Tetragonal NbCo3Ti2 from first principles

NbCo3Ti2 was derived from NbCo3Al2 (P4/mmm) by replacing Al by Ge, then replacing Ge by Ti.

VASP relaxed the cell in PBEsol, with PBE PAW potentials (Ti_sv, Co, Nb_sv), a 500 eV cutoff, Gaussian smearing of 0.1 eV. A copy was also relaxed with the machine-learned potential MACE-MPA-0.

Computing times, on virtual CPUs of a shared AMD EPYC server
Method | k-points | One run
PBEsol (VASP) | 13×13×4 | not given
MS2 (GPAW) | 13×13×4 | 2.9 min on 8 CPUs
MACE-MPA-0 | n/a | under 1 s on 1 CPU
PBEsol+DMFT (w2dynamics) | 18×18×6 | not given
One run is the wall time to compute the 6-atom cell from scratch, at fixed geometry with those k-points, plus any analysis of its bands, orbitals and charges, which differs between methods. DMFT's k-points and times are for primitive cells, which can have fewer atoms, and one run covers its bands and all the iterations of its loop.

The properties listed below are for a state with no moment on Co. The density of states is a broadened average over interpolated bands, and can be 20% or more from the value at the Fermi level itself.

The crystal is tetragonal (P4/mmm). Its primitive cell in extended XYZ format, in Å:
6
Lattice="2.872 0 0 0 2.872 0 0 0 9.3733" pbc="T T T"
Ti 0 0 3.174
Ti 0 0 6.199
Co 1.436 1.436 4.687
Co 1.436 1.436 1.838
Co 1.436 1.436 7.535
Nb 0 0 0

Formation energy (eV/atom): PBEsol gives −0.332, MACE-MPA-0 gives −0.290
Volume per atom (Å³): PBEsol gives 12.89, MACE-MPA-0 gives 13.57
Bulk modulus (GPa): MACE-MPA-0 gives 176
Density of states at E_F (states/eV per atom): PBEsol gives 0.87
Highest phonon at Γ (cm⁻¹): PBEsol gives 298, MACE-MPA-0 gives 269

It has no band gap in PBEsol. Dynamical mean-field theory (PBEsol+DMFT in w2dynamics; U = 7.3 eV and J = 0.88 eV on Co d; U = 3 eV and J = 0.48 eV on Nb d; U = 3.7 eV and J = 0.57 eV on Ti d) describes the paramagnet at 600 K. Such results depend on U and J. The paramagnet is a Fermi liquid. It has a mass enhancement of 1.4 and no large unscreened d moment.

At 0 K, PBEsol finds no imaginary vibration at the zone centre.